Relaxed structures: TiS2

In TiS2, one Ti atom in 9 was replaced by Fe, Zr or Sb. All runs used one cell of 27 atoms, in which the atoms and the lattice relaxed.

Fe substituting for Ti in TiS2 (P-3m1), 1 in 9, spin-polarized, relaxed in r2SCAN+rVV10:
{"group": "R-3m", "cell": {"a": 10.206, "c": 17.178}, "sites": [["Fe", "3a", 0, 0, 0], ["S", "18h", 0.1103, 0.2207, 0.9189], ["S", "18h", 0.1109, 0.2218, 0.251], ["S", "18h", 0.111, 0.2221, 0.5846], ["Ti", "6c", 0, 0, 0.3332], ["Ti", "18f", 0, 0.333, 0]]}

Fe substituting for Ti in TiS2 (P-3m1), 1 in 9, spin-polarized, relaxed in rVV10:
{"group": "R-3m", "cell": {"a": 10.239, "c": 17.185}, "sites": [["Fe", "3a", 0, 0, 0], ["S", "18h", 0.107, 0.2141, 0.9184], ["S", "18h", 0.1106, 0.5553, 0.9166], ["S", "18h", 0.1109, 0.5554, 0.2501], ["Ti", "6c", 0, 0, 0.3321], ["Ti", "18f", 0, 0.3308, 0]]}

Zr substituting for Ti in TiS2 (P-3m1), 1 in 9, relaxed in r2SCAN+rVV10:
{"group": "R-3m", "cell": {"a": 10.328, "c": 17.276}, "sites": [["S", "18h", 0.1002, 0.5501, 0.5839], ["S", "18h", 0.1104, 0.2209, 0.2528], ["S", "18h", 0.1111, 0.2222, 0.5853], ["Ti", "6c", 0, 0, 0.3355], ["Ti", "18f", 0, 0.3363, 0], ["Zr", "3a", 0, 0, 0]]}

Zr substituting for Ti in TiS2 (P-3m1), 1 in 9, relaxed in rVV10:
{"group": "R-3m", "cell": {"a": 10.419, "c": 17.212}, "sites": [["S", "18h", 0.1004, 0.5502, 0.5826], ["S", "18h", 0.1104, 0.2209, 0.2515], ["S", "18h", 0.1111, 0.2221, 0.5839], ["Ti", "6c", 0, 0, 0.3359], ["Ti", "18f", 0, 0.3364, 0], ["Zr", "3a", 0, 0, 0]]}

Sb substituting for Ti in TiS2 (P-3m1), 1 in 9, relaxed in r2SCAN+rVV10:
{"group": "R-3m", "cell": {"a": 10.362, "c": 17.285}, "sites": [["S", "18h", 0.0999, 0.5499, 0.5854], ["S", "18h", 0.1097, 0.2194, 0.2523], ["S", "18h", 0.1109, 0.2217, 0.5852], ["Sb", "3a", 0, 0, 0], ["Ti", "6c", 0, 0, 0.3373], ["Ti", "18f", 0, 0.3409, 0]]}

Sb substituting for Ti in TiS2 (P-3m1), 1 in 9, relaxed in rVV10:
{"group": "R-3m", "cell": {"a": 10.485, "c": 17.15}, "sites": [["S", "18h", 0.0963, 0.5482, 0.5836], ["S", "18h", 0.1095, 0.219, 0.251], ["S", "18h", 0.1109, 0.2218, 0.5835], ["Sb", "3a", 0, 0, 0], ["Ti", "6c", 0, 0, 0.3387], ["Ti", "18f", 0, 0.3413, 0]]}
